Relaxed structures: GaAlP2

The crystal structure of GaAlP2 was changed from R3m to P-4m2 or I-42d. The composition was held, and the atoms and the lattice relaxed within each structure's symmetry.

GaAlP2 (R3m), relaxed in AM05 (VASP):
{"group": "R3m", "cell": {"a": 3.86, "c": 18.913}, "sites": [["Al", "3a", 0, 0, 0.5003], ["Ga", "3a", 0, 0, 0.0002], ["P", "3a", 0, 0, 0.375], ["P", "3a", 0, 0, 0.8753]]}

GaAlP2 (R3m), relaxed in rSCAN (GPAW):
{"group": "R3m", "cell": {"a": 3.872, "c": 18.962}, "sites": [["Al", "3a", 0, 0, 0.4996], ["Ga", "3a", 0, 0, 0.9999], ["P", "3a", 0, 0, 0.1253], ["P", "3a", 0, 0, 0.6244]]}

GaAlP2 (P-4m2), relaxed in AM05 (VASP):
{"group": "P-4m2", "cell": {"a": 3.862, "c": 5.456}, "sites": [["Al", "1c", 0.5, 0.5, 0.5], ["Ga", "1a", 0, 0, 0], ["P", "2g", 0, 0.5, 0.2495]]}

GaAlP2 (I-42d), relaxed in AM05 (VASP):
{"group": "I-42d", "cell": {"a": 5.459, "c": 10.921}, "sites": [["Al", "4b", 0, 0, 0.5], ["Ga", "4a", 0, 0, 0], ["P", "8d", 0.2488, 0.75, 0.125]]}

GaAlP2 (I-42d), relaxed in rSCAN (GPAW):
{"group": "I-42d", "cell": {"a": 5.474, "c": 10.956}, "sites": [["Al", "4b", 0, 0, 0.5], ["Ga", "4a", 0, 0, 0], ["P", "8d", 0.2482, 0.75, 0.625]]}
